Crystal record: Ta4As5P3 (P1)

This crystal was modelled from TaAs2 (C2/m) by replacing 37.5% of the As by P in an ordered pattern.

How was it computed?
VASP relaxed the cell in r2SCAN, with PBE PAW potentials (P, As, Ta_pv), a 450 eV cutoff, Gaussian smearing of 0.02 eV. A copy was also relaxed with PBEsol (VASP).

Computing times, on virtual CPUs of a shared Intel Xeon server
Method | k-points | One run
r2SCAN (VASP) | 5×4×4 | 3.6 min on 2 CPUs
PBEsol (VASP) | 5×4×4 | 3.2 min on 1 CPU
LAK (VASP) | 5×4×4 | 7.7 min on 1 CPU
HSE06 (VASP) | 3×2×2 | 12 min on 2 CPUs
M06-SX (VASP) | 3×2×2 | 13 min on 2 CPUs
One run is the wall time to compute the 12-atom cell from scratch, at fixed geometry with those k-points, plus any analysis of its bands, orbitals and charges, which differs between methods.

The formation energy's elemental references include orthorhombic P. The thermal expansion is from quasi-harmonic theory to first order, for the perfect crystal. Against 74 measured crystals, r2SCAN's mean coefficient was typically 10% off, and one time in ten 30% or more. PBEsol's was no worse, at 9% and 21%. The phonons were computed in supercells, with k-meshes of their own. The learned potential's expansion is only a rough guide: typically 10% off PBEsol's, and at times a third or more. The heat capacity is that of harmonic phonons and any free electrons at the static lattice, with the work of expansion. Against 65 measured crystals, the heat capacity in r2SCAN or PBEsol was typically 1.5% off, and one time in ten 5% or more.

Where are the atoms?
Triclinic, P1 (No. 1), with a = 4.897 Å, b = 6.756 Å, c = 6.916 Å, α = 104.1°, β = 91.1°, γ = 110.2°
As (0.265, 0.197, 0.525), (0.269, 0.699, 0.526), (0.292, 0.350, 0.109), (0.699, 0.149, 0.895), (0.696, 0.648, 0.894)
P (0.761, 0.809, 0.473), (0.758, 0.307, 0.471), (0.280, 0.845, 0.100)
Ta (0.871, 0.016, 0.201), (0.881, 0.524, 0.203), (0.115, 0.977, 0.802), (0.113, 0.480, 0.801)

What does the calculation predict?
Method | Formation energy (eV/atom) | Volume per atom (Å³) | Mean linear thermal expansion coefficient at 300 K (10⁻⁶/K) | Heat capacity at constant pressure at 300 K (J/(K·mol of atoms))
r2SCAN | −0.602 | 17.24 | 6.16 | 22.8
PBEsol | −0.600 | 16.86 | 6.06 | 22.8

It has no band gap in r2SCAN.

What is known of its stability?
At 0 K, r2SCAN finds no imaginary vibration at the zone centre. Its r2SCAN energy of mixing from TaAs2 and TaP2 in the C2/m structure is +15 meV/atom.